Computed properties of MgYScPd2 (I-4m2)

This crystal was modelled from MgLaScPt2 (I-4m2) by replacing La by Y, then replacing Pt by Pd.

Structure relaxed by r2SCAN in our DFT code. Relaxed separately: the hybrid HSE06 (our DFT code), PBEsol (our DFT code) and the machine-learned potential SevenNet-0.

Computing times, on virtual CPUs of a shared Intel Xeon server
Method | k-points | One run
r2SCAN (our DFT code) | 9×9×9 | 2.8 min on 1 CPU
PBEsol (our DFT code) | 9×9×9 | 1.8 min on 1 CPU
mBEEF (VASP) | 9×9×9 | not given
r2SCAN (our DFT code, second run) | 9×9×9 | 1.8 min on 1 CPU
HISS (our DFT code) | 7×7×7 | 2.6 min on 4 CPUs
HSE06 (our DFT code) | 7×7×7 | 2.5 min on 4 CPUs
SevenNet-0 | n/a | under 1 s on 1 CPU
One run is the wall time to compute the 5-atom cell from scratch, at fixed geometry with those k-points, plus any analysis of its bands, orbitals and charges, which differs between methods.

HSE06 tends to make a metal's bands too wide and its moments too large, so a GGA is often nearer to measurement. The density of states is a broadened average over interpolated bands, and can be 20% or more from the value at the Fermi level itself.

The crystal is tetragonal (I-4m2). Its primitive cell in extended XYZ format, in Å:
5
Lattice="0.0016 -4.1689 0 -4.1689 -0.0016 0 2.0837 2.0852 -6.0512" pbc="T T T"
Mg -2.084 -0.001 -3.026
Sc 0.001 -2.084 -3.026
Y 0 0 0
Pd -2.084 -2.085 -1.312
Pd 0 0 -4.739

Formation energy (eV/atom): r2SCAN gives −0.658, HSE06 gives −0.754, PBEsol gives −0.614, SevenNet-0 gives −0.698
Volume per atom (Å³): r2SCAN gives 21.03, HSE06 gives 21.18, PBEsol gives 20.49, SevenNet-0 gives 21.49
Bulk modulus (GPa): PBEsol gives 87
Density of states at E_F (states/eV per atom): r2SCAN gives 0.78, HSE06 gives 0.59, PBEsol gives 0.81
Highest phonon at Γ (cm⁻¹): r2SCAN gives 327, HSE06 gives 327, PBEsol gives 331, SevenNet-0 gives 271

It has no band gap in r2SCAN. It has none in HISS or HSE06 either.

At 0 K, r2SCAN finds no imaginary vibration at the zone centre, though SevenNet-0 finds almost no stiffness against one strain.